Relaxed structures: HfPtSe3Te

The amount of I in HfPtSe3Te was varied, by putting it in place of one Se atom (site 1 of 3) in cells of 24 and 12 atoms. In each cell the atoms and the lattice relaxed.

HfPtSe3Te (Pm), relaxed in r2SCAN+D3(BJ) (VASP):
{"group": "Pm", "cell": {"a": 6.142, "b": 3.773, "c": 6.252, "beta": 90.55}, "sites": [["Hf", "1a", 0.0258, 0, 0.5475], ["Pt", "1b", 0.9933, 0.5, 0.9752], ["Se", "1a", 0.2048, 0, 0.1467], ["Se", "1a", 0.7434, 0, 0.8437], ["Se", "1b", 0.2918, 0.5, 0.664], ["Te", "1b", 0.7408, 0.5, 0.3229]]}

HfPtSe3Te (Pm), relaxed in rev-vdW-DF2 (VASP):
{"group": "Pm", "cell": {"a": 6.097, "b": 3.77, "c": 6.232, "beta": 90.68}, "sites": [["Hf", "1a", 0.0265, 0, 0.5535], ["Pt", "1b", 0.993, 0.5, 0.9702], ["Se", "1a", 0.2075, 0, 0.1487], ["Se", "1a", 0.7339, 0, 0.8435], ["Se", "1b", 0.3032, 0.5, 0.6597], ["Te", "1b", 0.736, 0.5, 0.3244]]}

HfPtSe3Te (Pm), relaxed in optB88-vdW (CP2K):
{"group": "Pm", "cell": {"a": 6.257, "b": 3.82, "c": 6.329, "beta": 90.86}, "sites": [["Hf", "1a", 0.0247, 0, 0.5486], ["Pt", "1b", 0.9946, 0.5, 0.9735], ["Se", "1a", 0.2071, 0, 0.1495], ["Se", "1a", 0.7429, 0, 0.8412], ["Se", "1b", 0.2904, 0.5, 0.6625], ["Te", "1b", 0.7404, 0.5, 0.3247]]}

I substituting for Se (site 1 of 3) in HfPtSe3Te (Pm), 8.33% I, relaxed in r2SCAN+D3(BJ) (VASP):
24
Lattice="-6.124 0 6.2047 6.2971 0 6.3731 -6.2106 7.5815 -0.0842" pbc="T T T"
Se -4.42 5.699 1.996
Hf 0.133 0 2.744
Te -7.746 5.693 4.166
Te -1.527 5.677 4.241
Te -1.536 1.889 4.251
Se -4.896 0 5.286
I 1.596 0 5.331
Se -4.899 3.764 5.288
Se 1.311 3.818 5.372
Pt -6.194 1.887 6.359
Pt -6.167 5.624 6.405
Pt 0.017 5.694 6.443
Pt 0.044 1.957 6.489
Se -7.702 3.786 7.205
Se -1.447 0 7.286
Se 4.678 0 7.337
Se -1.492 3.795 7.29
Se -4.333 1.883 8.285
Se -4.283 5.664 8.369
Se 1.928 1.917 8.454
Hf 0.292 0 9.145
Hf -5.93 3.779 9.055
Hf 0.281 3.803 9.139
Te -1.44 1.904 10.53

I substituting for Se (site 1 of 3) in HfPtSe3Te (Pm), 8.33% I, relaxed in rev-vdW-DF2 (VASP):
24
Lattice="-6.0496 0 6.1587 6.2533 0 6.3582 -6.1515 7.5948 -0.0998" pbc="T T T"
Se -4.301 5.708 1.998
Hf 0.149 0 2.705
Te -7.699 5.703 4.115
Te -1.548 1.892 4.215
Te -1.527 5.688 4.207
Se -4.812 0 5.235
Se -4.822 3.775 5.236
I 1.59 0 5.306
Se 1.33 3.82 5.336
Pt -6.117 1.89 6.34
Pt -6.093 5.638 6.392
Pt 0.034 5.705 6.44
Pt 0.059 1.956 6.492
Se -7.67 3.795 7.143
Se -1.518 3.799 7.243
Se -1.479 0 7.251
Se 4.602 0 7.314
Se -4.199 1.887 8.256
Se -4.145 5.674 8.349
Se 2.007 1.921 8.449
Hf -5.849 3.785 8.955
Hf 0.316 0 9.066
Hf 0.302 3.809 9.055
Te -1.425 1.907 10.465

I substituting for Se (site 1 of 3) in HfPtSe3Te (Pm), 8.33% I, relaxed in optB88-vdW (CP2K):
24
Lattice="-6.2494 0 6.2766 6.4268 0 6.4478 -6.3381 7.6865 -0.0856" pbc="T T T"
Se -4.521 5.774 2.028
Hf 0.137 0 2.768
Te -7.889 5.776 4.206
Te -1.551 1.911 4.291
Te -1.558 5.75 4.274
Se -4.986 0 5.332
Se -4.986 3.813 5.339
I 1.674 0 5.365
Se 1.352 3.874 5.425
Pt -6.312 1.911 6.44
Pt -6.287 5.691 6.501
Pt 0.026 5.775 6.526
Pt 0.052 1.996 6.587
Se -7.869 3.822 7.303
Se -1.479 0 7.367
Se 4.775 0 7.434
Se -1.53 3.865 7.389
Se -4.432 1.913 8.39
Se -4.4 5.747 8.474
Se 1.938 1.939 8.56
Hf 0.27 0 9.248
Hf -6.06 3.829 9.158
Hf 0.278 3.857 9.243
Te -1.469 1.937 10.636

I substituting for Se (site 1 of 3) in HfPtSe3Te (Pm), 16.7% I, relaxed in r2SCAN+D3(BJ) (VASP):
12
Lattice="-6.3151 3.8084 -0.1237 6.3151 3.8084 0.1237 -0.128 -3.8084 -6.3232" pbc="T T T"
Pt -0.198 -1.954 -6.123
Pt -0.198 1.954 -6.123
Se -1.675 0 -5.303
Se 4.543 0 -5.192
Se -4.639 1.906 -4.33
Se 1.676 1.903 -4.206
Hf 0.051 3.808 -3.577
Hf 0.051 0 -3.428
Te -1.62 1.934 -2.041
Te 4.696 1.874 -1.917
Se -5.102 3.808 -1.032
I 1.517 3.808 -0.989

I substituting for Se (site 1 of 3) in HfPtSe3Te (Pm), 16.7% I, relaxed in rev-vdW-DF2 (VASP):
12
Lattice="-6.2695 3.8134 -0.1339 6.2695 3.8134 0.1339 -0.1379 -3.8134 -6.2897" pbc="T T T"
Pt -0.21 -1.949 -6.058
Pt -0.21 1.949 -6.058
Se -1.74 0 -5.278
Se 4.451 0 -5.146
Se -4.544 1.916 -4.298
Se 1.725 1.897 -4.164
Hf 0.065 3.813 -3.585
Hf 0.044 0 -3.45
Te -1.635 1.939 -2.043
Te 4.634 1.874 -1.909
Se -5.055 3.813 -1.043
I 1.508 3.813 -0.993

I substituting for Se (site 1 of 3) in HfPtSe3Te (Pm), 16.7% I, relaxed in optB88-vdW (CP2K):
12
Lattice="-6.4322 3.8597 -0.1092 6.4322 3.8597 0.1092 -0.1144 -3.8597 -6.3979" pbc="T T T"
Pt -0.184 -1.991 -6.177
Pt -0.184 1.991 -6.177
Se -1.699 0 -5.367
Se 4.626 0 -5.252
Se -4.726 1.933 -4.351
Se 1.706 1.927 -4.242
Hf 0.058 3.86 -3.618
Hf 0.05 0 -3.48
Te -1.64 1.96 -2.084
Te 4.792 1.9 -1.975
Se -5.184 3.86 -1.039
I 1.586 3.86 -1.022
